Relaxed structures: Ga3AlAs4

A uniaxial stress strained Ga3AlAs4 along [100]. Positive strain is tensile. Indices refer to the conventional cell of the ordered crystal (Pmm2). On the cubic axes of the simpler crystal in which Al and Ga aren't told apart, [100] is of the type <110>. The atoms and the rest of the lattice relaxed, so that the only stress is the imposed one.

Ga3AlAs4 (Pmm2), +1% uniaxial strain along [100], relaxed in PBEsol (VASP):
{"group": "Pmm2", "cell": {"a": 4.05, "b": 8.023, "c": 5.629}, "sites": [["Al", "1d", 0.5, 0.5, 0.5015], ["As", "1a", 0, 0, 0.7484], ["As", "1b", 0, 0.5, 0.75], ["As", "2h", 0.5, 0.2498, 0.2494], ["Ga", "1c", 0.5, 0, 0.5], ["Ga", "2g", 0, 0.2493, 0.0007]]}

Ga3AlAs4 (Pmm2), +2% uniaxial strain along [100], relaxed in PBEsol (VASP):
{"group": "Pmm2", "cell": {"a": 4.09, "b": 8.021, "c": 5.603}, "sites": [["Al", "1d", 0.5, 0.5, 0.5023], ["As", "1a", 0, 0, 0.7478], ["As", "1b", 0, 0.5, 0.7491], ["As", "2h", 0.5, 0.2498, 0.2487], ["Ga", "1c", 0.5, 0, 0.5007], ["Ga", "2g", 0, 0.2493, 0.0013]]}

Ga3AlAs4 (Pmm2), +3% uniaxial strain along [100], relaxed in PBEsol (VASP):
{"group": "Pmm2", "cell": {"a": 4.13, "b": 8.021, "c": 5.576}, "sites": [["Al", "1d", 0.5, 0.5, 0.5031], ["As", "1a", 0, 0, 0.7471], ["As", "1b", 0, 0.5, 0.7482], ["As", "2h", 0.5, 0.2499, 0.2481], ["Ga", "1c", 0.5, 0, 0.5014], ["Ga", "2g", 0, 0.2493, 0.002]]}

Ga3AlAs4 (Pmm2), +3% uniaxial strain along [100], other dimensions held, relaxed in PBEsol (VASP):
{"group": "Pmm2", "cell": {"a": 4.13, "b": 8.025, "c": 5.656}, "sites": [["Al", "1d", 0.5, 0.5, 0.503], ["As", "1a", 0, 0, 0.7473], ["As", "1b", 0, 0.5, 0.7485], ["As", "2h", 0.5, 0.2499, 0.2482], ["Ga", "1c", 0.5, 0, 0.5011], ["Ga", "2g", 0, 0.2493, 0.0018]]}
